Computed properties of NbPt2Al (P4/mmm)

This crystal was modelled from NbRu2Al (P4/mmm; itself made from RuAl by substitution) by replacing Ru by Pt.

We optimised the atoms and lattice with plane-wave PBEsol in VASP, keeping the symmetry. For comparison we relaxed it with the machine-learned potential PET-OMat-S.

Computing times, on virtual CPUs of a shared server
Method | k-points | One run
PBEsol (VASP) | 12×12×6 | 60 s on 1 CPU
r2SCAN (VASP) | 12×12×6 | 7.9 min on 1 CPU
PET-OMat-S | n/a | under 1 s on 1 CPU
One run is the wall time to compute the 4-atom cell from scratch, at fixed geometry with those k-points, plus any analysis of its bands, orbitals and charges, which differs between methods.

The cell's proportions changed by 32% as it relaxed. The plasma energy is the unscreened one, from the bands' slopes on the Fermi surface, which was sampled on a fine grid of its own, and not on the k-mesh. It is not the plasmon's energy, which is shifted by transitions between bands. Among metals that have been measured, Drude fits to optical data mostly come within 10% of such values for simple and noble metals. They are up to about 40% lower for transition metals and their compounds, and lower still for strongly correlated ones. The mean over directions is a root mean square. Spin-orbit coupling can matter with Pt: in tests on metals with 5d elements, it lowered the plasma energy by 5% typically and 17% at most. The product ρλ of resistivity and mean free path follows from the Fermi surface alone, which was sampled on a fine grid of its own, and not on the k-mesh. It assumes one mean free path λ for all electrons, and gives neither ρ nor λ by itself. The smaller it is, the less resistivity a thin film's or wire's surfaces add. As a guide to real films it is rough: among metals that have been measured, fits to resistivity against thickness match it for some, and are larger for most, at times tenfold. The mean over directions is a harmonic one, and can be far from the value in any one direction: here the values in the basal plane and along c differ by a factor of up to 1.6. Spin-orbit coupling can matter with Pt: in tests on W and Pt, it raised ρλ by 10 to 25%.

The crystal is tetragonal (P4/mmm). Its primitive cell in JSON:
{"lattice_angstrom": [[2.8535, 0.0, 0.0], [0.0, 2.8535, 0.0], [0.0, 0.0, 7.3665]], "species": ["Al", "Nb", "Pt", "Pt"], "fractional": [[0.0, 0.0, 0.5], [0.0, 0.0, 0.0], [0.5, 0.5, 0.2755], [0.5, 0.5, 0.7245]]}

Formation energy (eV/atom): PBEsol gives −0.841, PET-OMat-S gives −0.818
Volume per atom (Å³): PBEsol gives 15.00, PET-OMat-S gives 15.51
Drude plasma energy (mean over directions), in eV: PBEsol gives 5.72
Resistivity times mean free path, ρλ (mean over directions), in 10⁻¹⁶ Ω m²: PBEsol gives 8.98

It has no band gap in PBEsol, and the states at the Fermi level are mainly Pt d and Nb d.

At 0 K, PBEsol finds no imaginary vibration at the zone centre.